ScNiPd3In (R3m)

This crystal was built from GdNi4Au (F-43m) by replacing Au by In, then replacing 75% of the Ni by Pd in an ordered pattern, then replacing Gd by Sc.

PBEsol: plane-wave DFT (our DFT code), gave the structure
PET-OMat-S: machine-learned potential, relaxed for itself

Computing times, on virtual CPUs of a shared AMD EPYC server
Method | k-points | One run
PBEsol (our DFT code) | 9×9×9 | 49 s on 1 CPU
r2SCAN (VASP) | 9×9×9 | not given
PET-OMat-S | n/a | under 1 s on 1 CPU
One run is the wall time to compute the 6-atom cell from scratch, at fixed geometry with those k-points, plus any analysis of its bands, orbitals and charges, which differs between methods.

A machine-learned potential finds that this structure, once disturbed, distorts and gains at least 22 meV per atom. The properties listed below are for a state with no moment on Ni. The density of states is a broadened average over interpolated bands, and can be 20% or more from the value at the Fermi level itself.

data_ScNiPd3In
_symmetry_space_group_name_H-M 'R3m'
_symmetry_Int_Tables_number 160
_cell_length_a 5.243
_cell_length_b 5.243
_cell_length_c 11.999
_cell_angle_alpha 90
_cell_angle_beta 90
_cell_angle_gamma 120
loop_
_atom_site_label
_atom_site_fract_x
_atom_site_fract_y
_atom_site_fract_z
Pd1 0.0004 0.5002 0.125
Ni1 0 0 0.6246
Sc1 0 0 0.9987
In1 0 0 0.2518

At 0 K, PBEsol finds it unstable, with imaginary vibration at the zone centre (down to 60i cm⁻¹).

Method | Formation energy (eV/atom) | Volume per atom (Å³) | Density of states at E_F (states/eV per atom) | Highest phonon at Γ (cm⁻¹)
PBEsol | −0.541 | 15.87 | 0.62 | 329
PET-OMat-S | −0.530 | 16.58 | n/a | 305

It has no band gap in PBEsol, and the states at the Fermi level are mainly Pd d and Ni d. The hybrid HISS in our DFT code has no result, as its electronic state failed the program's own checks. The hybrid HSE06 in our DFT code has no result, as its electronic state failed the program's own checks.